Relaxed structures: Cu2ZnSnS4

In Cu2ZnSnS4, a fraction x of the S atoms was replaced by Se. Every composition used one cell of 8 atoms with 4 of these sites, and the atoms and the lattice relaxed.

Cu2ZnSnS4 (I-4), relaxed in rev-vdW-DF2 (CP2K):
{"group": "I-4", "cell": {"a": 5.467, "c": 10.95}, "sites": [["Cu", "2a", 0, 0, 0], ["Cu", "2d", 0, 0.5, 0.75], ["S", "8g", 0.2311, 0.2396, 0.8697], ["Sn", "2b", 0, 0, 0.5], ["Zn", "2c", 0, 0.5, 0.25]]}

Cu2ZnSnSeS3 (P1), relaxed in PBEsol (GPAW):
8
Lattice="5.4534 0.0029 -3.8479 5.4556 0.0063 3.851 -5.4578 -3.863 -0.0033" pbc="T T T"
Zn 2.695 -1.912 -1.995
S 6.875 -0.007 -2.019
Sn 0.007 -3.812 -0.011
Se 4.025 -2.054 0.042
S -1.407 -1.812 -0.038
Cu 0.083 -0.092 -0.01
S 1.418 -3.821 2.004
Cu 2.655 -1.909 2.025

Cu2ZnSnSeS3 (P1), relaxed in rev-vdW-DF2 (CP2K):
8
Lattice="5.5483 0.0036 -3.9012 5.5601 0.0061 3.9179 -5.5577 -3.9296 -0.0096" pbc="T T T"
S 7.013 -0.007 -2.061
Zn 2.734 -1.928 -2.02
Sn 0.008 -3.881 -0.019
Se 4.1 -2.099 0.046
S -1.438 -1.834 -0.046
Cu 0.083 -0.111 0.001
S 1.447 -3.878 2.047
Cu 2.701 -1.946 2.073

Cu2ZnSnSe2S2 (P1), relaxed in rev-vdW-DF2 (CP2K):
8
Lattice="5.6233 0.013 -3.9805 5.6202 0.0106 3.9762 -5.6302 -3.9786 0.0034" pbc="T T T"
Se 7.094 -0.008 -2.134
Zn 2.83 -1.894 -2.038
Sn -0.011 -3.911 0.033
S -1.466 -1.852 -0.02
Se 4.133 -2.092 0.062
S 1.452 -3.923 2.092
Cu 2.794 -2.064 2.133
Cu 5.625 -0.078 3.847

Cu2ZnSnSe3S (P1), relaxed in rev-vdW-DF2 (CP2K):
8
Lattice="5.7077 0.0051 -4.0293 5.694 0.0063 4.01 -5.7049 -4.0368 0.0091" pbc="T T T"
Se 7.214 -0.038 -2.129
Zn 2.802 -1.943 -2.009
Sn -0.001 -4.018 0.044
Se 4.205 -2.143 0.044
Se -1.485 -1.851 -0.029
Cu 2.782 -2.142 2.028
S 1.473 -4.005 2.114
Cu 0.086 -3.998 3.926

Cu2ZnSnSe4 (I-4), relaxed in rev-vdW-DF2 (CP2K):
{"group": "I-4", "cell": {"a": 5.773, "c": 11.551}, "sites": [["Cu", "2a", 0, 0, 0], ["Cu", "2d", 0, 0.5, 0.75], ["Se", "8g", 0.229, 0.2385, 0.869], ["Sn", "2b", 0, 0, 0.5], ["Zn", "2c", 0, 0.5, 0.25]]}
